Relaxed structures: CoSb2

In CoSb2, every Co atom was replaced by Fe or Ni. Each began in the structure of CoSb2, and the atoms and the lattice relaxed within its symmetry.

CoSb2 (P21/c), relaxed in PBEsol (CP2K):
{"group": "P2_1/c", "cell": {"a": 6.536, "b": 6.416, "c": 6.573, "beta": 116.98}, "sites": [["Co", "4e", 0.27, 0.0006, 0.2818], ["Sb", "4e", 0.1465, 0.1414, 0.8696], ["Sb", "4e", 0.3489, 0.6449, 0.1657]]}

FeSb2 (Pnnm), spin-polarized, relaxed in PBEsol (CP2K):
{"group": "Pnnm", "cell": {"a": 5.737, "b": 6.521, "c": 3.342}, "sites": [["Fe", "2b", 0, 0, 0.5], ["Sb", "4g", 0.1996, 0.6455, 0.5]]}

NiSb2 (Pnnm), relaxed in PBE (VASP):
{"group": "Pnnm", "cell": {"a": 5.252, "b": 6.366, "c": 3.878}, "sites": [["Ni", "2b", 0, 0, 0.5], ["Sb", "4g", 0.2197, 0.6415, 0.5]]}

NiSb2 (Pnnm), relaxed in PBEsol (CP2K):
{"group": "Pnnm", "cell": {"a": 5.267, "b": 6.356, "c": 3.857}, "sites": [["Ni", "2b", 0, 0, 0.5], ["Sb", "4g", 0.22, 0.6422, 0.5]]}
